Relaxed structures: Cd2HgSeTe2

Films of Cd2HgSeTe2 with (11-20) faces were cut to different thicknesses. Each has the bulk's composition, and bare surfaces. Indices refer to the conventional cell of the ordered crystal (P3m1). The in-plane lattice was held at the bulk's, and all atoms relaxed.

The (11-20) surface of Cd2HgSeTe2 (P3m1), 4.5 Å film, relaxed in r2SCAN (VASP):
12
Lattice="11.0981 0 0 0 7.9014 0 0 0 15.2573" pbc="T T F"
Te 8.477 4.052 6.176
Te 4.725 6.825 6.156
Se 1.083 1.555 6.423
Cd 7.263 6.338 7.233
Cd 3.504 1.148 7.328
Hg 11.017 3.787 7.282
Cd 3.504 5.098 7.929
Cd 7.263 2.388 8.024
Hg 11.017 7.737 7.975
Se 1.083 5.506 8.834
Te 8.477 0.101 9.081
Te 4.725 2.874 9.102

The (11-20) surface of Cd2HgSeTe2 (P3m1), 4.5 Å film, relaxed in PBEsol (VASP):
12
Lattice="11.0299 0 0 0 7.8157 0 0 0 15.2573" pbc="T T F"
Te 8.427 4.017 6.185
Te 4.696 6.745 6.161
Se 1.075 1.528 6.416
Cd 7.216 6.281 7.238
Cd 3.481 1.137 7.324
Hg 10.953 3.739 7.277
Cd 3.481 5.045 7.934
Cd 7.216 2.373 8.019
Hg 10.953 7.647 7.981
Se 1.075 5.436 8.841
Te 8.427 0.109 9.073
Te 4.696 2.837 9.096

The (11-20) surface of Cd2HgSeTe2 (P3m1), 6.8 Å film, relaxed in r2SCAN (VASP):
18
Lattice="11.0981 0 0 0 7.9014 0 0 0 17.5145" pbc="T T F"
Te 8.387 3.924 6.242
Te 4.541 6.547 6.229
Se 0.953 1.395 6.424
Cd 3.485 1.098 6.94
Cd 7.223 6.355 6.926
Hg 11.029 3.75 7.049
Te 8.492 0.133 8.757
Hg 0.297 0.289 8.757
Te 4.722 2.815 8.757
Cd 7.595 2.853 8.757
Se 1.037 5.472 8.757
Cd 3.729 5.51 8.757
Hg 11.029 3.75 10.466
Cd 3.485 1.098 10.574
Cd 7.223 6.355 10.589
Se 0.953 1.395 11.09
Te 8.387 3.924 11.272
Te 4.541 6.547 11.285

The (11-20) surface of Cd2HgSeTe2 (P3m1), 6.8 Å film, relaxed in PBEsol (VASP):
18
Lattice="11.0299 0 0 0 7.8157 0 0 0 17.5145" pbc="T T F"
Te 4.514 6.473 6.247
Te 8.334 3.886 6.261
Se 0.942 1.369 6.442
Cd 3.456 1.085 6.974
Cd 7.173 6.292 6.959
Hg 10.958 3.703 7.07
Te 8.447 0.15 8.757
Hg 0.29 0.251 8.757
Te 4.706 2.795 8.757
Cd 7.55 2.84 8.757
Se 1.044 5.411 8.757
Cd 3.72 5.459 8.757
Hg 10.958 3.703 10.445
Cd 3.456 1.085 10.54
Cd 7.173 6.292 10.556
Se 0.942 1.369 11.073
Te 8.334 3.886 11.253
Te 4.514 6.473 11.268

The (11-20) surface of Cd2HgSeTe2 (P3m1), 9.0 Å film, relaxed in r2SCAN (VASP):
24
Lattice="11.0981 0 0 0 7.9014 0 0 0 19.7718" pbc="T T F"
Te 4.542 6.616 6.105
Te 8.441 3.945 6.18
Se 0.98 1.514 6.403
Cd 7.156 6.281 7.009
Cd 3.461 1.073 7.094
Hg 10.983 3.791 7.293
Hg 0.153 7.785 8.237
Cd 7.515 2.729 8.532
Cd 3.649 5.421 8.479
Te 8.452 0.056 8.815
Te 4.681 2.79 8.894
Se 1.027 5.408 8.991
Se 1.027 1.457 10.781
Te 4.681 6.741 10.878
Te 8.452 4.007 10.956
Cd 7.515 6.68 11.239
Cd 3.649 1.47 11.293
Hg 0.153 3.834 11.535
Hg 10.983 7.742 12.478
Cd 3.461 5.023 12.678
Cd 7.156 2.33 12.763
Se 0.98 5.465 13.369
Te 8.441 7.896 13.591
Te 4.542 2.665 13.667

The (11-20) surface of Cd2HgSeTe2 (P3m1), 9.0 Å film, relaxed in PBEsol (VASP):
24
Lattice="11.0299 0 0 0 7.8157 0 0 0 19.7718" pbc="T T F"
Te 4.526 6.53 6.142
Te 8.392 3.906 6.199
Se 0.959 1.448 6.449
Cd 7.122 6.216 7.047
Cd 3.43 1.045 7.125
Hg 10.928 3.723 7.282
Hg 0.15 7.79 8.433
Cd 7.457 2.718 8.534
Cd 3.639 5.358 8.504
Te 8.384 0.073 8.849
Te 4.652 2.751 8.902
Se 1.025 5.336 8.98
Se 1.025 1.428 10.791
Te 8.384 3.981 10.923
Te 4.652 6.659 10.87
Cd 7.457 6.626 11.238
Cd 3.639 1.45 11.268
Hg 0.15 3.882 11.339
Hg 10.928 7.631 12.49
Cd 3.43 4.953 12.647
Cd 7.122 2.308 12.725
Se 0.959 5.356 13.323
Te 4.526 2.622 13.63
Te 8.392 7.813 13.572
